Relaxed structures: Ge3Si13

In Ge3Si13, one Si atom in 26 (site 4 of 13) was replaced by Al, P or Ga. All runs used one cell of 32 atoms, in which the atoms and the lattice relaxed.

Ge3Si13 (P1), relaxed in r2SCAN (VASP):
32
Lattice="-0.5914 3.8766 6.6871 0.5914 3.8767 -6.6871 -12.6824 -1.9383 0.0028" pbc="T T T"
Si -3.54 3.876 -4.81
Si -1.192 3.876 -4.626
Si -6.758 1.938 -3.968
Si -4.407 1.938 -3.761
Si -9.991 3.877 -3.168
Si -7.652 3.877 -2.961
Ge -0.618 3.877 -2.302
Ge -10.864 1.939 -2.083
Si -3.845 1.938 -1.458
Si -3.845 5.815 -1.458
Si -1.505 1.939 -1.228
Si -1.505 5.815 -1.228
Ge -7.097 0 -0.626
Ge -7.097 3.877 -0.626
Si -4.708 0 -0.414
Si -4.708 3.876 -0.414
Si -10.324 1.938 0.25
Si -10.324 5.815 0.25
Si -7.983 1.939 0.455
Si -7.983 5.815 0.455
Si -0.896 1.938 1.045
Si -0.896 5.815 1.045
Si -11.223 0 1.255
Si -11.223 3.877 1.255
Si -4.131 3.876 1.877
Si -1.784 3.876 2.061
Si -7.35 1.938 2.719
Si -4.999 1.938 2.927
Si -10.583 3.877 3.519
Si -8.243 3.876 3.727
Ge -1.209 3.877 4.385
Ge -11.456 1.939 4.604

Ge3Si13 (P1), relaxed in PBEsol (VASP):
32
Lattice="-0.5909 3.875 6.6834 0.5908 3.8748 -6.6833 -12.6677 -1.9374 0.0031" pbc="T T T"
Si -3.536 3.875 -4.808
Si -1.19 3.875 -4.623
Si -6.748 1.937 -3.965
Si -4.399 1.937 -3.758
Si -9.979 3.875 -3.167
Si -7.641 3.875 -2.959
Ge -0.617 3.875 -2.3
Ge -10.85 1.937 -2.081
Si -3.842 1.938 -1.457
Si -3.842 5.812 -1.457
Si -1.503 1.937 -1.228
Si -1.503 5.812 -1.227
Ge -7.091 0 -0.626
Ge -7.091 3.875 -0.626
Si -4.704 0 -0.414
Si -4.704 3.875 -0.414
Si -10.313 1.937 0.251
Si -10.313 5.812 0.251
Si -7.974 1.938 0.456
Si -7.974 5.812 0.456
Si -0.896 1.938 1.045
Si -0.896 5.812 1.045
Si -11.211 0 1.254
Si -11.211 3.875 1.254
Si -4.127 3.875 1.875
Si -1.781 3.875 2.06
Si -7.339 1.938 2.718
Si -4.99 1.938 2.925
Si -10.57 3.875 3.516
Si -8.232 3.875 3.724
Ge -1.207 3.875 4.383
Ge -11.441 1.937 4.602

Al substituting for Si (site 4 of 13) in Ge3Si13 (P1), 1 in 26, relaxed in r2SCAN (VASP):
32
Lattice="-0.594 3.8871 6.7109 0.5978 3.8603 -6.695 -12.7614 -1.943 0.0005" pbc="T T T"
Si -3.554 3.864 -4.812
Si -1.199 3.863 -4.628
Si -6.756 1.935 -3.919
Si -4.419 1.928 -3.741
Si -10.04 3.865 -3.168
Si -7.691 3.852 -2.953
Ge -0.603 3.875 -2.302
Ge -10.924 1.929 -2.083
Si -3.806 1.937 -1.451
Si -3.86 5.804 -1.452
Si -1.478 1.933 -1.221
Si -1.513 5.805 -1.221
Ge -7.093 0.017 -0.646
Ge -7.101 3.86 -0.643
Si -4.717 0.01 -0.422
Si -4.727 3.854 -0.417
Si -10.384 1.933 0.257
Si -10.469 5.808 0.261
Si -8.027 1.934 0.447
Al -8.07 5.8 0.482
Si -0.908 1.954 1.065
Si -0.92 5.799 1.065
Si -11.318 0.001 1.266
Si -11.325 3.862 1.268
Si -4.179 3.877 1.887
Si -1.838 3.874 2.071
Si -7.396 1.937 2.725
Si -5.039 1.936 2.938
Si -10.644 3.875 3.533
Si -8.29 3.882 3.742
Ge -1.22 3.88 4.384
Ge -11.55 1.935 4.612

Al substituting for Si (site 4 of 13) in Ge3Si13 (P1), 1 in 26, relaxed in PBEsol (VASP):
32
Lattice="-0.5937 3.8816 6.7039 0.5971 3.8586 -6.6902 -12.7478 -1.9406 0.0014" pbc="T T T"
Si -3.551 3.862 -4.81
Si -1.198 3.861 -4.625
Si -6.745 1.933 -3.914
Si -4.41 1.929 -3.735
Si -10.027 3.863 -3.168
Si -7.682 3.85 -2.953
Ge -0.599 3.872 -2.302
Ge -10.909 1.928 -2.082
Si -3.858 5.799 -1.452
Si -3.797 1.935 -1.449
Si -1.471 1.931 -1.219
Si -1.512 5.8 -1.222
Ge -7.088 0.015 -0.647
Ge -7.097 3.858 -0.643
Si -4.713 0.011 -0.423
Si -4.725 3.85 -0.419
Si -10.372 1.932 0.257
Si -10.464 5.802 0.26
Si -8.017 1.932 0.445
Al -8.065 5.798 0.484
Si -0.909 1.954 1.067
Si -0.923 5.791 1.063
Si -11.308 0.004 1.266
Si -11.317 3.857 1.266
Si -4.181 3.872 1.883
Si -1.843 3.87 2.069
Si -7.387 1.934 2.721
Si -5.034 1.933 2.935
Si -10.631 3.871 3.527
Si -8.28 3.878 3.737
Ge -1.217 3.874 4.377
Ge -11.536 1.933 4.607

P substituting for Si (site 4 of 13) in Ge3Si13 (P1), 1 in 26, relaxed in r2SCAN (VASP):
32
Lattice="-0.5905 3.8613 6.6732 0.5768 3.8857 -6.6885 -12.6296 -1.9144 -0.0036" pbc="T T T"
Si -3.537 3.89 -4.816
Si -1.197 3.885 -4.632
Si -6.753 1.952 -3.976
Si -4.401 1.95 -3.783
Si -9.973 3.898 -3.181
Si -7.646 3.905 -2.994
Ge -0.638 3.877 -2.309
Ge -10.836 1.96 -2.091
Si -3.877 1.943 -1.471
Si -3.838 5.819 -1.473
Si -1.527 1.942 -1.233
Si -1.508 5.816 -1.235
Ge -7.07 0.045 -0.649
Ge -7.071 3.848 -0.649
Si -4.685 -0.004 -0.41
Si -4.682 3.894 -0.415
Si -10.3 1.955 0.239
Si -10.264 5.83 0.24
P -7.959 5.824 0.449
Si -7.984 1.947 0.478
Si -0.896 1.927 1.028
Si -0.892 5.822 1.026
Si -11.167 0.018 1.247
Si -11.165 3.894 1.242
Si -4.1 3.876 1.867
Si -1.75 3.875 2.05
Si -7.312 1.944 2.71
Si -4.969 1.942 2.919
Si -10.552 3.888 3.501
Si -8.23 3.87 3.685
Ge -1.206 3.87 4.385
Ge -11.395 1.952 4.598

P substituting for Si (site 4 of 13) in Ge3Si13 (P1), 1 in 26, relaxed in PBEsol (VASP):
32
Lattice="-0.59 3.8585 6.6678 0.5751 3.8835 -6.6836 -12.6126 -1.9111 -0.0041" pbc="T T T"
Si -3.532 3.889 -4.813
Si -1.196 3.883 -4.628
Si -6.742 1.953 -3.975
Si -4.393 1.949 -3.782
Si -9.964 3.897 -3.18
Si -7.637 3.905 -2.994
Ge -0.64 3.873 -2.306
Ge -10.823 1.959 -2.09
Si -3.88 1.943 -1.471
Si -3.834 5.816 -1.473
Si -1.532 1.939 -1.233
Si -1.506 5.812 -1.234
Ge -7.063 0.048 -0.649
Ge -7.064 3.848 -0.65
Si -4.68 -0.004 -0.41
Si -4.677 3.894 -0.414
Si -10.29 1.955 0.238
Si -10.249 5.828 0.24
P -7.946 5.823 0.445
Si -7.976 1.949 0.48
Si -0.896 1.924 1.026
Si -0.891 5.82 1.025
Si -11.154 0.019 1.245
Si -11.151 3.894 1.24
Si -4.09 3.874 1.865
Si -1.742 3.872 2.049
Si -7.298 1.945 2.709
Si -4.957 1.943 2.916
Si -10.541 3.885 3.498
Si -8.22 3.868 3.681
Ge -1.205 3.867 4.383
Ge -11.378 1.951 4.596

Ga substituting for Si (site 4 of 13) in Ge3Si13 (P1), 1 in 26, relaxed in r2SCAN (VASP):
32
Lattice="-0.593 3.8835 6.7039 0.5967 3.8574 -6.6884 -12.7447 -1.9412 0" pbc="T T T"
Si -3.552 3.86 -4.808
Si -1.199 3.86 -4.624
Si -6.76 1.933 -3.937
Si -4.421 1.926 -3.743
Si -10.027 3.863 -3.167
Si -7.681 3.85 -2.95
Ge -0.605 3.871 -2.3
Ge -10.91 1.927 -2.082
Si -3.815 1.935 -1.452
Si -3.857 5.8 -1.451
Si -1.485 1.931 -1.222
Si -1.512 5.801 -1.22
Ge -7.096 0.003 -0.636
Ge -7.102 3.869 -0.633
Si -4.719 0.007 -0.42
Si -4.726 3.854 -0.415
Si -10.369 1.932 0.256
Si -10.419 5.803 0.261
Si -8.017 1.932 0.448
Ga -8.062 5.794 0.491
Si -0.904 1.949 1.06
Si -0.913 5.797 1.062
Si -11.296 -0.003 1.261
Si -11.302 3.863 1.264
Si -4.169 3.874 1.884
Si -1.826 3.871 2.069
Si -7.385 1.936 2.723
Si -5.031 1.935 2.934
Si -10.629 3.872 3.529
Si -8.279 3.878 3.739
Ge -1.215 3.877 4.383
Ge -11.528 1.934 4.611

Ga substituting for Si (site 4 of 13) in Ge3Si13 (P1), 1 in 26, relaxed in PBEsol (VASP):
32
Lattice="-0.5924 3.8804 6.698 0.5961 3.8536 -6.6821 -12.7302 -1.9395 0.0002" pbc="T T T"
Si -3.548 3.856 -4.805
Si -1.197 3.857 -4.619
Si -6.75 1.931 -3.936
Si -4.414 1.925 -3.737
Si -10.013 3.86 -3.165
Si -7.67 3.846 -2.947
Ge -0.6 3.868 -2.298
Ge -10.894 1.925 -2.08
Si -3.808 1.933 -1.45
Si -3.854 5.795 -1.449
Si -1.479 1.929 -1.22
Si -1.51 5.795 -1.219
Ge -7.092 -0.002 -0.634
Ge -7.098 3.869 -0.631
Si -4.715 0.008 -0.421
Si -4.724 3.85 -0.416
Si -10.356 1.93 0.258
Si -10.407 5.798 0.262
Si -8.006 1.93 0.447
Ga -8.054 5.789 0.493
Si -0.904 1.949 1.061
Si -0.914 5.792 1.061
Si -11.285 -0.002 1.259
Si -11.291 3.859 1.262
Si -4.169 3.871 1.882
Si -1.829 3.868 2.068
Si -7.376 1.934 2.721
Si -5.025 1.933 2.932
Si -10.614 3.868 3.524
Si -8.268 3.876 3.737
Ge -1.213 3.873 4.378
Ge -11.514 1.932 4.607
